Monoclinic Ga5Al2N5P2 from first principles

The starting structure is that of GaN (F-43m), with 2/7 of the Ga replaced by Al and 2/7 of the N replaced by P in one ordered arrangement.

How was it computed?
VASP relaxed the cell in r2SCAN, with PBE PAW potentials (N, Al, P, Ga_d), a 520 eV cutoff, Gaussian smearing of 0.1 eV. That geometry also served for the hybrid HSE06 (VASP). A copy was also relaxed with PBEsol (VASP).

Computing times, on virtual CPUs of a shared AMD EPYC server
Method | k-points | One run
r2SCAN (VASP) | 9×7×9 | 5 min on 16 CPUs
PBEsol (VASP) | 9×7×9 | 3.2 min on 16 CPUs
HSE06 (VASP) | 5×4×5 | 2.2 h on 16 CPUs
One run is the wall time to compute the 14-atom cell from scratch, at fixed geometry with those k-points, plus any analysis of its bands, orbitals and charges, which differs between methods.

The formation energy's elemental references include orthorhombic P.

What does the calculation predict?
Property | r2SCAN | HSE06 | PBEsol
Band gap (eV) | 0.39 | 0.92 | 0.00
Formation energy (eV/atom) | −0.651 | n/a | −0.571
Volume per atom (Å³) | 13.34 | n/a | 13.28
Harmonic-mean electron mass (m_e) | 0.195 | n/a | n/a
Harmonic-mean hole mass (m_e) | 0.43 | n/a | n/a

In r2SCAN the valence edge is mainly P p; the conduction edge is mainly N s and Ga s.

What is known of its stability?
At 0 K, the machine-learned potential PET-MAD-S 1.6 finds no imaginary vibration in a supercell of 56 atoms.

Where are the atoms?
Monoclinic, Cm (No. 8), with a = 24.080 Å, b = 3.355 Å, c = 4.712 Å, β = 101.0°
N 2a (0.9338, 0, 0.176), 2a (0.7866, 0, 0.033), 2a (0.2157, 0, 0.465), 2a (0.0636, 0, 0.324), 2a (0.5016, 0, 0.740)
Al 2a (0.8601, 0, 0.934), 2a (0.5615, 0, 0.533)
P 2a (0.3573, 0, 0.609), 2a (0.6421, 0, 0.888)
Ga 2a (0, 0, 0.977), 2a (0.4367, 0, 0.415), 2a (0.2776, 0, 0.251), 2a (0.7235, 0, 0.699), 2a (0.1398, 0, 0.205)